Relaxed structures: Li2NbBiO6

In Li2NbBiO6, every Bi atom was replaced by P, As, Sb or Ta. Each began in the structure of Li2NbBiO6, and the atoms and the lattice relaxed within its symmetry.

Li2NbPO6 (R3), relaxed in PBEsol (VASP):
{"group": "R3", "cell": {"a": 4.91, "c": 13.623}, "sites": [["Li", "3a", 0, 0, 0.3661], ["Li", "3a", 0, 0, 0.6422], ["Nb", "3a", 0, 0, 0.8547], ["O", "9b", 0.0046, 0.2831, 0.2368], ["O", "9b", 0.0691, 0.716, 0.7575], ["P", "3a", 0, 0, 0.1539]]}

Li2NbAsO6 (R3), relaxed in PBEsol (VASP):
{"group": "R3", "cell": {"a": 5.05, "c": 13.975}, "sites": [["As", "3a", 0, 0, 0.1522], ["Li", "3a", 0, 0, 0.3645], ["Li", "3a", 0, 0, 0.6422], ["Nb", "3a", 0, 0, 0.8536], ["O", "9b", 0.0007, 0.6167, 0.4223], ["O", "9b", 0.0462, 0.37, 0.9069]]}

Li2NbSbO6 (R3), relaxed in PBEsol (VASP):
{"group": "R3", "cell": {"a": 5.229, "c": 14.231}, "sites": [["Li", "3a", 0, 0, 0.3668], ["Li", "3a", 0, 0, 0.6448], ["Nb", "3a", 0, 0, 0.8518], ["O", "9b", 0.0228, 0.6398, 0.4203], ["O", "9b", 0.0448, 0.3525, 0.9086], ["Sb", "3a", 0, 0, 0.15]]}

Li2NbSbO6 (R3), held on the lattice of Li2NbBiO6, relaxed in PBEsol (VASP):
{"group": "R3", "cell": {"a": 5.346, "c": 14.291}, "sites": [["Li", "3a", 0, 0, 0.3559], ["Li", "3a", 0, 0, 0.6306], ["Nb", "3a", 0, 0, 0.1493], ["O", "9b", 0.0167, 0.3839, 0.426], ["O", "9b", 0.0542, 0.7001, 0.9123], ["Sb", "3a", 0, 0, 0.8492]]}
